Crystal record: Ni3CuSi2 (P6/mmm)

This crystal was built from Ni3ZnSi2 (P6/mmm) by replacing Zn by Cu.

We optimised the atoms and lattice with plane-wave r2SCAN in our DFT code, keeping the symmetry. For comparison we relaxed it with PBEsol (our DFT code).

Computing times, on virtual CPUs of a shared AMD EPYC server
Method | k-points | One run
r2SCAN (our DFT code) | 9×9×10 | 33 s on 1 CPU
PBEsol (our DFT code) | 9×9×10 | 28 s on 1 CPU
MGGAC (VASP) | 9×9×10 | not given
rSCAN (GPAW) | 9×9×10 | not given
HSE06 (our DFT code) | 7×7×8 | 31 s on 4 CPUs
One run is the wall time to compute the 6-atom cell from scratch, at fixed geometry with those k-points, plus any analysis of its bands, orbitals and charges, which differs between methods.

The properties listed below are for a state with no moment on Ni. The plasma energy is the unscreened one, from the bands' slopes on the Fermi surface, which was sampled on a fine grid of its own, and not on the k-mesh. It is not the plasmon's energy, which is shifted by transitions between bands. Among metals that have been measured, Drude fits to optical data mostly come within 10% of such values for simple and noble metals. They are up to about 40% lower for transition metals and their compounds, and lower still for strongly correlated ones. The mean over directions is a root mean square, and can be far from the value in any one direction: here the values in the basal plane and along c differ by a factor of up to 1.9. The product ρλ of resistivity and mean free path follows from the Fermi surface alone, which was sampled on a fine grid of its own, and not on the k-mesh. It assumes one mean free path λ for all electrons, and gives neither ρ nor λ by itself. The smaller it is, the less resistivity a thin film's or wire's surfaces add. As a guide to real films it is rough: among metals that have been measured, fits to resistivity against thickness match it for some, and are larger for most, at times tenfold. The mean over directions is a harmonic one, and can be far from the value in any one direction: here the values in the basal plane and along c differ by a factor of up to 2.4.

data_Ni3CuSi2
_symmetry_space_group_name_H-M 'P6/mmm'
_symmetry_Int_Tables_number 191
_cell_length_a 4.891
_cell_length_b 4.891
_cell_length_c 3.672
_cell_angle_alpha 90
_cell_angle_beta 90
_cell_angle_gamma 120
loop_
_atom_site_label
_atom_site_fract_x
_atom_site_fract_y
_atom_site_fract_z
Si1 0.3333 0.6667 0.5
Ni1 0 0.5 0
Cu1 0 0 0

Method | Formation energy (eV/atom) | Volume per atom (Å³) | Drude plasma energy (mean over directions), in eV | Resistivity times mean free path, ρλ (mean over directions), in 10⁻¹⁶ Ω m²
r2SCAN | −0.231 | 12.68 | 5.34 | 11.2
PBEsol | −0.289 | 12.60 | 5.23 | 11.3

It has no band gap in r2SCAN. It has none in HSE06 either.

At 0 K, PBEsol finds it unstable, with imaginary vibration at the zone centre (down to 36i cm⁻¹).